Relaxed structures: TaPt2Se3Te3

In TaPt2Se3Te3 at 4 GPa, every Ta atom was replaced by Nb or W. Each began in the structure of TaPt2Se3Te3, and the atoms and the lattice relaxed at 4 GPa within its symmetry.

TaPt2Se3Te3 (Cm), at 4 GPa, relaxed in r2SCAN+rVV10:
{"group": "Cm", "cell": {"a": 18.828, "b": 3.735, "c": 5.822, "beta": 91.63}, "sites": [["Pt", "2a", 0.003, 0, 0.0158], ["Pt", "2a", 0.1785, 0.5, 0.9903], ["Se", "2a", 0.1119, 0, 0.7753], ["Se", "2a", 0.2191, 0, 0.2609], ["Se", "2a", 0.4426, 0, 0.786], ["Ta", "2a", 0.3144, 0, 0.9828], ["Te", "2a", 0.0655, 0.5, 0.2675], ["Te", "2a", 0.2771, 0.5, 0.6592], ["Te", "2a", 0.3879, 0.5, 0.2622]]}

NbPt2Se3Te3 (Cm), at 4 GPa, relaxed in r2SCAN+rVV10:
{"group": "Cm", "cell": {"a": 18.857, "b": 3.73, "c": 5.796, "beta": 91.33}, "sites": [["Nb", "2a", 0.3132, 0, 0.9831], ["Pt", "2a", 0.0035, 0, 0.0158], ["Pt", "2a", 0.1786, 0.5, 0.9907], ["Se", "2a", 0.1126, 0, 0.775], ["Se", "2a", 0.2177, 0, 0.264], ["Se", "2a", 0.4437, 0, 0.7846], ["Te", "2a", 0.0652, 0.5, 0.2689], ["Te", "2a", 0.2776, 0.5, 0.6559], ["Te", "2a", 0.3879, 0.5, 0.262]]}

NbPt2Se3Te3 (Cm), at 4 GPa, relaxed in rVV10:
{"group": "Cm", "cell": {"a": 19.217, "b": 3.799, "c": 5.825, "beta": 91.77}, "sites": [["Nb", "2a", 0.313, 0, 0.9874], ["Pt", "2a", 0.0033, 0, 0.0135], ["Pt", "2a", 0.1786, 0.5, 0.9883], ["Se", "2a", 0.1117, 0, 0.7679], ["Se", "2a", 0.2181, 0, 0.2676], ["Se", "2a", 0.4423, 0, 0.7796], ["Te", "2a", 0.0655, 0.5, 0.2727], ["Te", "2a", 0.2786, 0.5, 0.6581], ["Te", "2a", 0.3889, 0.5, 0.2648]]}

WPt2Se3Te3 (Cm), at 4 GPa, relaxed in r2SCAN+rVV10:
{"group": "Cm", "cell": {"a": 19.869, "b": 3.691, "c": 5.429, "beta": 90.18}, "sites": [["Pt", "2a", 0.0021, 0, 0.0199], ["Pt", "2a", 0.1651, 0.5, 0.9879], ["Se", "2a", 0.1073, 0, 0.7581], ["Se", "2a", 0.2249, 0, 0.221], ["Se", "2a", 0.4435, 0, 0.7665], ["Te", "2a", 0.0607, 0.5, 0.2883], ["Te", "2a", 0.2734, 0.5, 0.6874], ["Te", "2a", 0.39, 0.5, 0.2885], ["W", "2a", 0.3331, 0, 0.9823]]}

WPt2Se3Te3 (Cm), at 4 GPa, relaxed in rVV10:
{"group": "Cm", "cell": {"a": 20.235, "b": 3.764, "c": 5.496, "beta": 90.21}, "sites": [["Pt", "2a", 0.0019, 0, 0.0187], ["Pt", "2a", 0.1652, 0.5, 0.9882], ["Se", "2a", 0.1071, 0, 0.7548], ["Se", "2a", 0.2255, 0, 0.2234], ["Se", "2a", 0.4427, 0, 0.7636], ["Te", "2a", 0.0608, 0.5, 0.2906], ["Te", "2a", 0.2733, 0.5, 0.6886], ["Te", "2a", 0.3901, 0.5, 0.2891], ["W", "2a", 0.3332, 0, 0.983]]}
